Orthorhombic W3CAs from first principles

This crystal was built from V3CAs (Cmcm) by replacing V by W.

The geometry is from r2SCAN (500 eV cutoff) under symmetry constraints. Values from the hybrid HSE06, PBEsol and the machine-learned potential PET-OMAD-S follow a separate relaxation.

Computing times, on virtual CPUs of a shared AMD EPYC server
Method | k-points | One run
r2SCAN | 10×10×4 | 1.7 min on 1 CPU
PBEsol | 10×10×4 | 64 s on 1 CPU
r2SCAN+SOC | 10×10×4 | 3.5 min on 2 CPUs
HSE06 | 10×10×4 | 2.4 min on 8 CPUs
PET-OMAD-S | n/a | under 1 s on 1 CPU
One run is the wall time to compute the 10-atom cell from scratch, at fixed geometry with those k-points, plus any analysis of its bands, orbitals and charges, which differs between methods.

The formation energy's elemental references include diamond-cubic C. HSE06 tends to make a metal's bands too wide and its moments too large, so a GGA is often nearer to measurement. The density of states is a broadened average over interpolated bands, and can be 20% or more from the value at the Fermi level itself.

data_W3CAs
_symmetry_space_group_name_H-M 'Cmcm'
_symmetry_Int_Tables_number 63
_cell_length_a 3.122
_cell_length_b 11.05
_cell_length_c 7.943
_cell_angle_alpha 90
_cell_angle_beta 90
_cell_angle_gamma 90
loop_
_atom_site_label
_atom_site_fract_x
_atom_site_fract_y
_atom_site_fract_z
C1 0 0 0
W1 0 0.0452 0.75
W2 0 0.6242 0.0582
As1 0 0.2648 0.25

Method | Formation energy (eV/atom) | Volume per atom (Å³) | Density of states at E_F (states/eV per atom) | Highest phonon at Γ (cm⁻¹)
r2SCAN | 0.221 | 13.70 | 0.61 | n/a
HSE06 | 0.224 | 13.55 | 0.50 | 816
PBEsol | 0.134 | 13.51 | 0.62 | 829
PET-OMAD-S | 0.137 | 13.50 | n/a | 856

It has no band gap in r2SCAN, and the states at the Fermi level are mainly W d. It has none in HSE06 either.

At 0 K, r2SCAN finds it unstable against strain. In r2SCAN it is unstable against its elements.